Crystal record: TiNbSi2 (C2/m)

The starting structure is that of TiSi (Cmmm), with 1/2 of the Ti replaced by Nb in one ordered arrangement.

We optimised the atoms and lattice with plane-wave r2SCAN in our DFT code, keeping the symmetry. For comparison we relaxed it with PBEsol (our DFT code).

Computing times, on virtual CPUs of a shared AMD EPYC server
Method | k-points | One run
r2SCAN (our DFT code) | 9×9×14 | 56 s on 1 CPU
r2SCAN (VASP) | 9×9×14 | not given
PBEsol (our DFT code) | 9×9×14 | 41 s on 1 CPU
MS-B86bl (VASP) | 9×9×14 | not given
r2SCAN (our DFT code, second run) | 9×9×14 | 36 s on 1 CPU
HSE06 (our DFT code) | 7×7×11 | 55 s on 2 CPUs
One run is the wall time to compute the 4-atom cell from scratch, at fixed geometry with those k-points, plus any analysis of its bands, orbitals and charges, which differs between methods.

The plasma energy is the unscreened one, from the bands' slopes on the Fermi surface, which was sampled on a fine grid of its own, and not on the k-mesh. It is not the plasmon's energy, which is shifted by transitions between bands. Among metals that have been measured, Drude fits to optical data mostly come within 10% of such values for simple and noble metals. They are up to about 40% lower for transition metals and their compounds, and lower still for strongly correlated ones. The mean over directions is a root mean square. The product ρλ of resistivity and mean free path follows from the Fermi surface alone, which was sampled on a fine grid of its own, and not on the k-mesh. It assumes one mean free path λ for all electrons, and gives neither ρ nor λ by itself. The smaller it is, the less resistivity a thin film's or wire's surfaces add. As a guide to real films it is rough: among metals that have been measured, fits to resistivity against thickness match it for some, and are larger for most, at times tenfold. The mean over directions is a harmonic one.

The crystal is monoclinic (C2/m). Its primitive cell in POSCAR format:
TiNbSi2
1.0
2.859 -3.7681 -0.1172
2.859 3.7681 -0.1172
-0.5515 0 2.8397
Si Ti Nb
2 1 1
Direct
0 0.5 0
0.5 0 0
0.5 0.5 0.5
0 0 0.5

Property | Method and value
Formation energy (eV/atom) | r2SCAN gives −0.437, PBEsol gives −0.514
Volume per atom (Å³) | r2SCAN gives 15.17, PBEsol gives 14.89
Drude plasma energy (mean over directions), in eV | r2SCAN gives 5.40, PBEsol gives 5.37
Resistivity times mean free path, ρλ (mean over directions), in 10⁻¹⁶ Ω m² | r2SCAN gives 10.82, PBEsol gives 10.19

It has no band gap in r2SCAN, and the states at the Fermi level are mainly Ti d and Nb d. It has none in HSE06 either.

At 0 K, PBEsol finds an imaginary vibration in a supercell of 180 atoms, which may only come from too few k-points.